Relaxed structures: InGaSe2

One point defect at a time was put into InGaSe2: Ga vacancy; He interstitial. The perfect cell has 32 atoms. Its lattice was held, and the atoms relaxed.

A neutral Ga vacancy in InGaSe2 (I4/mcm), 32-atom cell, relaxed in r2SCAN:
{"group": "I-4m2", "cell": {"a": 11.639, "c": 12.192}, "sites": [["Ga", "2b", 0, 0, 0.5], ["Ga", "2c", 0, 0.5, 0.25], ["Ga", "2d", 0, 0.5, 0.75], ["Ga", "4e", 0, 0, 0.2374], ["Ga", "4f", 0, 0.5, 0.5024], ["In", "16j", 0.2338, 0.2462, 0.1236], ["Se", "8i", 0, 0.1594, 0.629], ["Se", "8i", 0, 0.1715, 0.1284], ["Se", "8i", 0, 0.3372, 0.8729], ["Se", "8i", 0, 0.3395, 0.3774]]}

A neutral Ga vacancy in InGaSe2 (I4/mcm), 32-atom cell, relaxed in PBEsol:
{"group": "I-4m2", "cell": {"a": 11.451, "c": 12.113}, "sites": [["Ga", "2b", 0, 0, 0.5], ["Ga", "2c", 0, 0.5, 0.25], ["Ga", "2d", 0, 0.5, 0.75], ["Ga", "4e", 0, 0, 0.2345], ["Ga", "4f", 0, 0.5, 0.5019], ["In", "16j", 0.2383, 0.2475, 0.1242], ["Se", "8i", 0, 0.1628, 0.6296], ["Se", "8i", 0, 0.1756, 0.127], ["Se", "8i", 0, 0.3333, 0.8731], ["Se", "8i", 0, 0.3353, 0.377]]}

A neutral He interstitial in InGaSe2 (I4/mcm), 32-atom cell, relaxed in r2SCAN:
33
Lattice="0 -8.2297 6.0961 -8.2297 0 6.0961 -8.2297 0 -6.0961" pbc="T T T"
Se -6.991 -1.197 -1.552
In -8.229 -4.003 -1.499
Se -10.933 -2.836 -1.504
Ga -8.37 -8.046 0.023
Ga -12.137 -4.281 0.012
Se -6.999 -6.755 1.554
Se -10.822 -5.596 1.553
In -8.142 -4.118 1.552
Se -13.41 -3.009 1.554
Se -5.363 -2.825 1.553
He -15.14 -1.274 1.554
Se -9.565 -1.267 1.553
Se -1.431 -1.188 1.553
In -12.253 -0.07 1.554
In -4.068 -0.045 1.554
Ga -8.37 -8.046 3.083
Ga -12.136 -4.282 3.095
Ga -4.03 -4.158 3.072
Se -1.405 -6.782 4.535
In -12.416 -8.19 4.605
In -4.187 -8.189 4.598
Se -13.582 -5.485 4.611
Se -5.353 -5.484 4.592
In -8.229 -4.002 4.604
Se -10.933 -2.836 4.611
Se -9.634 -6.782 4.668
Se -6.991 -1.196 4.658
Ga -8.275 -8.141 6.125
Ga -12.26 -4.158 6.131
Se -6.92 -6.852 7.649
Se -10.94 -5.477 7.649
In -8.116 -4.163 7.649
Ga -8.276 -8.14 9.174

A neutral He interstitial in InGaSe2 (I4/mcm), 32-atom cell, relaxed in PBEsol:
33
Lattice="0 -8.0973 6.0563 -8.0973 0 6.0563 -8.0973 0 -6.0563" pbc="T T T"
In -8.061 -3.957 -1.487
Se -10.735 -2.746 -1.497
Se -6.846 -1.21 -1.546
Ga -8.238 -7.916 0.023
Ga -11.93 -4.222 0.005
Se -6.84 -6.628 1.543
Se -10.606 -5.547 1.543
In -8.027 -4.021 1.546
Se -13.207 -2.945 1.541
Se -5.322 -2.733 1.543
Se -9.435 -1.288 1.542
He -14.907 -1.248 1.549
Se -1.428 -1.217 1.543
In -12.098 -0.048 1.543
In -4.035 -0.029 1.543
Ga -8.239 -7.915 3.063
Ga -11.93 -4.222 3.079
Ga -3.98 -4.075 3.051
Se -1.413 -6.644 4.497
In -12.195 -8.091 4.576
In -4.098 -8.091 4.567
Se -9.511 -6.643 4.645
Se -13.406 -5.417 4.582
Se -5.308 -5.417 4.559
In -8.062 -3.957 4.579
Se -10.735 -2.746 4.582
Se -6.845 -1.211 4.632
Ga -8.135 -8.018 6.087
Ga -12.077 -4.075 6.09
Se -6.768 -6.718 7.599
Se -10.745 -5.406 7.598
In -8.007 -4.056 7.602
Ga -8.135 -8.019 9.111
